Relaxed structures: TaRuSb

In TaRuSb, one Ru atom in 8 was replaced by Mn, Co or Ir. All runs used one cell of 24 atoms, in which the atoms and the lattice relaxed.

Mn substituting for Ru in TaRuSb (F-43m), 1 in 8, spin-polarized, relaxed in PBEsol (VASP):
{"group": "F-43m", "cell": {"a": 12.204}, "sites": [["Mn", "4d", 0.25, 0.25, 0.75], ["Ru", "4c", 0.25, 0.25, 0.25], ["Ru", "24f", 0, 0, 0.2488], ["Sb", "16e", 0.1248, 0.1248, 0.3752], ["Sb", "16e", 0.1285, 0.1285, 0.8715], ["Ta", "16e", 0.1242, 0.1242, 0.1242], ["Ta", "16e", 0.127, 0.127, 0.627]]}

Co substituting for Ru in TaRuSb (F-43m), 1 in 8, spin-polarized, relaxed in PBEsol (VASP):
{"group": "F-43m", "cell": {"a": 12.195}, "sites": [["Co", "4d", 0.25, 0.25, 0.75], ["Ru", "4c", 0.25, 0.25, 0.25], ["Ru", "24f", 0, 0, 0.2497], ["Sb", "16e", 0.1251, 0.1251, 0.3749], ["Sb", "16e", 0.128, 0.128, 0.872], ["Ta", "16e", 0.1245, 0.1245, 0.1245], ["Ta", "16e", 0.1263, 0.1263, 0.6263]]}

Ir substituting for Ru in TaRuSb (F-43m), 1 in 8, relaxed in PBEsol (VASP):
{"group": "F-43m", "cell": {"a": 12.26}, "sites": [["Ir", "4d", 0.25, 0.25, 0.75], ["Ru", "4c", 0.25, 0.25, 0.25], ["Ru", "24f", 0, 0, 0.2506], ["Sb", "16e", 0.1233, 0.1233, 0.8767], ["Sb", "16e", 0.1252, 0.1252, 0.3748], ["Ta", "16e", 0.1245, 0.1245, 0.6245], ["Ta", "16e", 0.1256, 0.1256, 0.1256]]}
